Relaxed structures: Mg4TeSe3

In Mg4TeSe3, every Mg atom was replaced by Ca, Zn or Cd. Each began in the structure of Mg4TeSe3, and the atoms and the lattice relaxed within its symmetry.

Mg4TeSe3 (Pm-3m), relaxed in AM05 (Quantum ESPRESSO):
{"group": "Pm-3m", "cell": {"a": 5.588}, "sites": [["Mg", "1a", 0, 0, 0], ["Mg", "3c", 0, 0.5, 0.5], ["Se", "3d", 0, 0, 0.5], ["Te", "1b", 0.5, 0.5, 0.5]]}

Ca4TeSe3 (Pm-3m), relaxed in r2SCAN (our DFT code):
{"group": "Pm-3m", "cell": {"a": 6.06}, "sites": [["Ca", "1a", 0, 0, 0], ["Ca", "3c", 0, 0.5, 0.5], ["Se", "3d", 0, 0, 0.5], ["Te", "1b", 0.5, 0.5, 0.5]]}

Ca4TeSe3 (Pm-3m), relaxed in AM05 (Quantum ESPRESSO):
{"group": "Pm-3m", "cell": {"a": 6.003}, "sites": [["Ca", "1a", 0, 0, 0], ["Ca", "3c", 0, 0.5, 0.5], ["Se", "3d", 0, 0, 0.5], ["Te", "1b", 0.5, 0.5, 0.5]]}

Zn4TeSe3 (Pm-3m), unstable to distortion according to a learned potential, relaxed in PBEsol (VASP):
{"group": "Pm-3m", "cell": {"a": 5.383}, "sites": [["Se", "3d", 0, 0, 0.5], ["Te", "1b", 0.5, 0.5, 0.5], ["Zn", "1a", 0, 0, 0], ["Zn", "3c", 0, 0.5, 0.5]]}

Zn4TeSe3 (Pm-3m), unstable to distortion according to a learned potential, relaxed in AM05 (Quantum ESPRESSO):
{"group": "Pm-3m", "cell": {"a": 5.379}, "sites": [["Se", "3d", 0, 0, 0.5], ["Te", "1b", 0.5, 0.5, 0.5], ["Zn", "1a", 0, 0, 0], ["Zn", "3c", 0, 0.5, 0.5]]}

Cd4TeSe3 (Pm-3m), unstable to distortion according to a learned potential, relaxed in r2SCAN (our DFT code):
{"group": "Pm-3m", "cell": {"a": 5.795}, "sites": [["Cd", "1a", 0, 0, 0], ["Cd", "3c", 0, 0.5, 0.5], ["Se", "3d", 0, 0, 0.5], ["Te", "1b", 0.5, 0.5, 0.5]]}

Cd4TeSe3 (Pm-3m), unstable to distortion according to a learned potential, relaxed in AM05 (Quantum ESPRESSO):
{"group": "Pm-3m", "cell": {"a": 5.737}, "sites": [["Cd", "1a", 0, 0, 0], ["Cd", "3c", 0, 0.5, 0.5], ["Se", "3d", 0, 0, 0.5], ["Te", "1b", 0.5, 0.5, 0.5]]}
